Relaxed structures: Ga5AlN6

Biaxial strain was applied to Ga5AlN6 in the (100) plane. Positive strain is tensile. Indices refer to the conventional cell of the ordered crystal (Cm). On the hexagonal axes of the simpler crystal in which Al and Ga aren't told apart, (100) is of the type {10-10}. The atoms and the rest of the lattice relaxed, so that the only stress is the imposed one.

Ga5AlN6 (Cm), relaxed in RPBE (SIESTA):
{"group": "Cm", "cell": {"a": 16.806, "b": 3.233, "c": 5.26, "beta": 90.04}, "sites": [["Al", "2a", 0.2224, 0, 0.0025], ["Ga", "2a", 0.0569, 0.5, 0.0013], ["Ga", "2a", 0.1122, 0, 0.5012], ["Ga", "2a", 0.2767, 0.5, 0.5013], ["Ga", "2a", 0.3874, 0.5, 0.0005], ["Ga", "2a", 0.4444, 0, 0.5001], ["N", "2a", 0.0558, 0.5, 0.6225], ["N", "2a", 0.1148, 0, 0.1216], ["N", "2a", 0.2225, 0, 0.6367], ["N", "2a", 0.2739, 0.5, 0.1185], ["N", "2a", 0.3884, 0.5, 0.6219], ["N", "2a", 0.4446, 0, 0.122]]}

Ga5AlN6 (Cm), +1.5% biaxial strain in the (100) plane, relaxed in PBE (VASP):
{"group": "Cm", "cell": {"a": 16.497, "b": 3.251, "c": 5.289, "beta": 90.04}, "sites": [["Al", "2a", 0.2225, 0, 0.0019], ["Ga", "2a", 0.0568, 0.5, 0.0003], ["Ga", "2a", 0.1117, 0, 0.5003], ["Ga", "2a", 0.2767, 0.5, 0.5005], ["Ga", "2a", 0.3879, 0.5, 0.9995], ["Ga", "2a", 0.4442, 0, 0.4993], ["N", "2a", 0.0565, 0.5, 0.6236], ["N", "2a", 0.1135, 0, 0.1227], ["N", "2a", 0.2232, 0, 0.636], ["N", "2a", 0.2738, 0.5, 0.1198], ["N", "2a", 0.3893, 0.5, 0.6229], ["N", "2a", 0.4438, 0, 0.1231]]}

Ga5AlN6 (Cm), +1.5% biaxial strain in the (100) plane, relaxed in RPBE (SIESTA):
{"group": "Cm", "cell": {"a": 16.665, "b": 3.282, "c": 5.34, "beta": 90.06}, "sites": [["Al", "2a", 0.2225, 0, 0.002], ["Ga", "2a", 0.0571, 0.5, 0.0004], ["Ga", "2a", 0.112, 0, 0.5005], ["Ga", "2a", 0.2766, 0.5, 0.5008], ["Ga", "2a", 0.3876, 0.5, 0.9994], ["Ga", "2a", 0.4442, 0, 0.4992], ["N", "2a", 0.0565, 0.5, 0.6233], ["N", "2a", 0.1141, 0, 0.1224], ["N", "2a", 0.2233, 0, 0.6377], ["N", "2a", 0.2732, 0.5, 0.1191], ["N", "2a", 0.3892, 0.5, 0.6226], ["N", "2a", 0.4438, 0, 0.1227]]}

Ga5AlN6 (Cm), +3% biaxial strain in the (100) plane, relaxed in PBE (VASP):
{"group": "Cm", "cell": {"a": 16.366, "b": 3.299, "c": 5.367, "beta": 90.05}, "sites": [["Al", "2a", 0.2226, 0, 0.0015], ["Ga", "2a", 0.057, 0.5, 0.9998], ["Ga", "2a", 0.1116, 0, 0.4998], ["Ga", "2a", 0.2766, 0.5, 0.5002], ["Ga", "2a", 0.3881, 0.5, 0.9988], ["Ga", "2a", 0.4441, 0, 0.4986], ["N", "2a", 0.0572, 0.5, 0.6241], ["N", "2a", 0.1129, 0, 0.1234], ["N", "2a", 0.2239, 0, 0.6368], ["N", "2a", 0.2731, 0.5, 0.1202], ["N", "2a", 0.39, 0.5, 0.6233], ["N", "2a", 0.4431, 0, 0.1236]]}

Ga5AlN6 (Cm), +3% biaxial strain in the (100) plane, relaxed in RPBE (SIESTA):
{"group": "Cm", "cell": {"a": 16.532, "b": 3.33, "c": 5.419, "beta": 90.06}, "sites": [["Al", "2a", 0.2225, 0, 0.0015], ["Ga", "2a", 0.0572, 0.5, 0.9998], ["Ga", "2a", 0.1118, 0, 0.5], ["Ga", "2a", 0.2765, 0.5, 0.5005], ["Ga", "2a", 0.3877, 0.5, 0.9987], ["Ga", "2a", 0.4441, 0, 0.4983], ["N", "2a", 0.0573, 0.5, 0.6238], ["N", "2a", 0.1133, 0, 0.1231], ["N", "2a", 0.224, 0, 0.6386], ["N", "2a", 0.2725, 0.5, 0.1194], ["N", "2a", 0.39, 0.5, 0.623], ["N", "2a", 0.4431, 0, 0.1233]]}

Ga5AlN6 (Cm), +4.5% biaxial strain in the (100) plane, relaxed in PBE (VASP):
{"group": "Cm", "cell": {"a": 16.245, "b": 3.347, "c": 5.445, "beta": 90.06}, "sites": [["Al", "2a", 0.2773, 0.5, 0.9988], ["Ga", "2a", 0.056, 0.5, 0.5019], ["Ga", "2a", 0.1118, 0, 0.0017], ["Ga", "2a", 0.2236, 0, 0.4998], ["Ga", "2a", 0.3886, 0.5, 0.5005], ["Ga", "2a", 0.4429, 0, 0.0006], ["N", "2a", 0.0575, 0.5, 0.8761], ["N", "2a", 0.1093, 0, 0.3764], ["N", "2a", 0.2276, 0, 0.8798], ["N", "2a", 0.2755, 0.5, 0.3626], ["N", "2a", 0.3878, 0.5, 0.8761], ["N", "2a", 0.4422, 0, 0.3756]]}

Ga5AlN6 (Cm), +4.5% biaxial strain in the (100) plane, relaxed in RPBE (SIESTA):
{"group": "Cm", "cell": {"a": 16.412, "b": 3.379, "c": 5.498, "beta": 90.08}, "sites": [["Al", "2a", 0.2226, 0, 0.0013], ["Ga", "2a", 0.0574, 0.5, 0.9995], ["Ga", "2a", 0.1116, 0, 0.4998], ["Ga", "2a", 0.2763, 0.5, 0.5007], ["Ga", "2a", 0.3879, 0.5, 0.9979], ["Ga", "2a", 0.444, 0, 0.4976], ["N", "2a", 0.0579, 0.5, 0.6242], ["N", "2a", 0.1127, 0, 0.1236], ["N", "2a", 0.2246, 0, 0.6393], ["N", "2a", 0.2719, 0.5, 0.1195], ["N", "2a", 0.3907, 0.5, 0.6232], ["N", "2a", 0.4424, 0, 0.1234]]}

Ga5AlN6 (Cm), +4.5% biaxial strain in the (100) plane, other dimensions held, relaxed in PBE (VASP):
{"group": "Cm", "cell": {"a": 16.639, "b": 3.347, "c": 5.445, "beta": 90.03}, "sites": [["Al", "2a", 0.2776, 0.5, 0.9984], ["Ga", "2a", 0.0558, 0.5, 0.5008], ["Ga", "2a", 0.112, 0, 0.0006], ["Ga", "2a", 0.2233, 0, 0.4991], ["Ga", "2a", 0.3883, 0.5, 0.4997], ["Ga", "2a", 0.4431, 0, 0.9998], ["N", "2a", 0.0567, 0.5, 0.8766], ["N", "2a", 0.1101, 0, 0.377], ["N", "2a", 0.2268, 0, 0.8806], ["N", "2a", 0.2764, 0.5, 0.3637], ["N", "2a", 0.3869, 0.5, 0.8772], ["N", "2a", 0.443, 0, 0.3764]]}

Ga5AlN6 (Cm), +4.5% biaxial strain in the (100) plane, other dimensions held, relaxed in RPBE (SIESTA):
{"group": "Cm", "cell": {"a": 16.804, "b": 3.379, "c": 5.498, "beta": 90.03}, "sites": [["Al", "2a", 0.2224, 0, 0.0016], ["Ga", "2a", 0.0572, 0.5, 0.0001], ["Ga", "2a", 0.1119, 0, 0.5004], ["Ga", "2a", 0.2766, 0.5, 0.5014], ["Ga", "2a", 0.3877, 0.5, 0.9992], ["Ga", "2a", 0.4442, 0, 0.4988], ["N", "2a", 0.0571, 0.5, 0.6233], ["N", "2a", 0.1136, 0, 0.1225], ["N", "2a", 0.2237, 0, 0.6382], ["N", "2a", 0.2727, 0.5, 0.1187], ["N", "2a", 0.3898, 0.5, 0.6227], ["N", "2a", 0.4433, 0, 0.123]]}
